Relaxed structures: In2AlAs2Sb

Hydrostatic pressure was applied to In2AlAs2Sb. The atoms and the lattice relaxed at each pressure.

In2AlAs2Sb (I-4m2), relaxed in r2SCAN+D3(BJ) (VASP):
{"group": "I-4m2", "cell": {"a": 4.301, "c": 18.192}, "sites": [["Al", "2d", 0, 0.5, 0.75], ["As", "4e", 0, 0, 0.18], ["In", "4f", 0, 0.5, 0.0955], ["Sb", "2b", 0, 0, 0.5]]}

In2AlAs2Sb (I-4m2), relaxed in mBEEF (VASP):
{"group": "I-4m2", "cell": {"a": 4.313, "c": 18.295}, "sites": [["Al", "2d", 0, 0.5, 0.75], ["As", "4e", 0, 0, 0.1795], ["In", "4f", 0, 0.5, 0.0949], ["Sb", "2b", 0, 0, 0.5]]}

In2AlAs2Sb (I-4m2), at 1.5 GPa, relaxed in r2SCAN (VASP):
{"group": "I-4m2", "cell": {"a": 4.288, "c": 18.127}, "sites": [["Al", "2d", 0, 0.5, 0.75], ["As", "4e", 0, 0, 0.1801], ["In", "4f", 0, 0.5, 0.0956], ["Sb", "2b", 0, 0, 0.5]]}

In2AlAs2Sb (I-4m2), at 1.5 GPa, relaxed in PBEsol (VASP):
{"group": "I-4m2", "cell": {"a": 4.282, "c": 18.0}, "sites": [["Al", "2d", 0, 0.5, 0.75], ["As", "4e", 0, 0, 0.1798], ["In", "4f", 0, 0.5, 0.0955], ["Sb", "2b", 0, 0, 0.5]]}

In2AlAs2Sb (I-4m2), at 1.5 GPa, relaxed in r2SCAN+D3(BJ) (VASP):
{"group": "I-4m2", "cell": {"a": 4.269, "c": 18.031}, "sites": [["Al", "2d", 0, 0.5, 0.75], ["As", "4e", 0, 0, 0.1802], ["In", "4f", 0, 0.5, 0.0957], ["Sb", "2b", 0, 0, 0.5]]}

In2AlAs2Sb (I-4m2), at 1.5 GPa, relaxed in mBEEF (VASP):
{"group": "I-4m2", "cell": {"a": 4.278, "c": 18.131}, "sites": [["Al", "2d", 0, 0.5, 0.75], ["As", "4e", 0, 0, 0.1796], ["In", "4f", 0, 0.5, 0.095], ["Sb", "2b", 0, 0, 0.5]]}

In2AlAs2Sb (I-4m2), at 3 GPa, relaxed in r2SCAN (VASP):
{"group": "I-4m2", "cell": {"a": 4.258, "c": 17.975}, "sites": [["Al", "2d", 0, 0.5, 0.75], ["As", "4e", 0, 0, 0.1803], ["In", "4f", 0, 0.5, 0.0957], ["Sb", "2b", 0, 0, 0.5]]}

In2AlAs2Sb (I-4m2), at 3 GPa, relaxed in PBEsol (VASP):
{"group": "I-4m2", "cell": {"a": 4.252, "c": 17.844}, "sites": [["Al", "2d", 0, 0.5, 0.75], ["As", "4e", 0, 0, 0.18], ["In", "4f", 0, 0.5, 0.0956], ["Sb", "2b", 0, 0, 0.5]]}

In2AlAs2Sb (I-4m2), at 3 GPa, relaxed in r2SCAN+D3(BJ) (VASP):
{"group": "I-4m2", "cell": {"a": 4.24, "c": 17.884}, "sites": [["Al", "2d", 0, 0.5, 0.75], ["As", "4e", 0, 0, 0.1804], ["In", "4f", 0, 0.5, 0.0959], ["Sb", "2b", 0, 0, 0.5]]}

In2AlAs2Sb (I-4m2), at 3 GPa, relaxed in mBEEF (VASP):
{"group": "I-4m2", "cell": {"a": 4.246, "c": 17.989}, "sites": [["Al", "2d", 0, 0.5, 0.75], ["As", "4e", 0, 0, 0.1798], ["In", "4f", 0, 0.5, 0.095], ["Sb", "2b", 0, 0, 0.5]]}

In2AlAs2Sb (I-4m2), at 4.5 GPa, relaxed in r2SCAN (VASP):
{"group": "I-4m2", "cell": {"a": 4.231, "c": 17.838}, "sites": [["Al", "2d", 0, 0.5, 0.75], ["As", "4e", 0, 0, 0.1805], ["In", "4f", 0, 0.5, 0.0959], ["Sb", "2b", 0, 0, 0.5]]}

In2AlAs2Sb (I-4m2), at 4.5 GPa, relaxed in PBEsol (VASP):
{"group": "I-4m2", "cell": {"a": 4.227, "c": 17.682}, "sites": [["Al", "2d", 0, 0.5, 0.75], ["As", "4e", 0, 0, 0.1803], ["In", "4f", 0, 0.5, 0.0958], ["Sb", "2b", 0, 0, 0.5]]}

In2AlAs2Sb (I-4m2), at 4.5 GPa, relaxed in r2SCAN+D3(BJ) (VASP):
{"group": "I-4m2", "cell": {"a": 4.215, "c": 17.744}, "sites": [["Al", "2d", 0, 0.5, 0.75], ["As", "4e", 0, 0, 0.1806], ["In", "4f", 0, 0.5, 0.096], ["Sb", "2b", 0, 0, 0.5]]}

In2AlAs2Sb (I-4m2), at 4.5 GPa, relaxed in mBEEF (VASP):
{"group": "I-4m2", "cell": {"a": 4.217, "c": 17.866}, "sites": [["Al", "2d", 0, 0.5, 0.75], ["As", "4e", 0, 0, 0.1799], ["In", "4f", 0, 0.5, 0.0951], ["Sb", "2b", 0, 0, 0.5]]}

In2AlAs2Sb (I-4m2), at 6 GPa, relaxed in r2SCAN (VASP):
{"group": "I-4m2", "cell": {"a": 4.207, "c": 17.707}, "sites": [["Al", "2d", 0, 0.5, 0.75], ["As", "4e", 0, 0, 0.1807], ["In", "4f", 0, 0.5, 0.096], ["Sb", "2b", 0, 0, 0.5]]}

In2AlAs2Sb (I-4m2), at 6 GPa, relaxed in PBEsol (VASP):
{"group": "I-4m2", "cell": {"a": 4.204, "c": 17.537}, "sites": [["Al", "2d", 0, 0.5, 0.75], ["As", "4e", 0, 0, 0.1805], ["In", "4f", 0, 0.5, 0.096], ["Sb", "2b", 0, 0, 0.5]]}

In2AlAs2Sb (I-4m2), at 6 GPa, relaxed in r2SCAN+D3(BJ) (VASP):
{"group": "I-4m2", "cell": {"a": 4.192, "c": 17.615}, "sites": [["Al", "2d", 0, 0.5, 0.75], ["As", "4e", 0, 0, 0.1808], ["In", "4f", 0, 0.5, 0.0962], ["Sb", "2b", 0, 0, 0.5]]}

In2AlAs2Sb (I-4m2), at 6 GPa, relaxed in mBEEF (VASP):
{"group": "I-4m2", "cell": {"a": 4.191, "c": 17.747}, "sites": [["Al", "2d", 0, 0.5, 0.75], ["As", "4e", 0, 0, 0.18], ["In", "4f", 0, 0.5, 0.0952], ["Sb", "2b", 0, 0, 0.5]]}
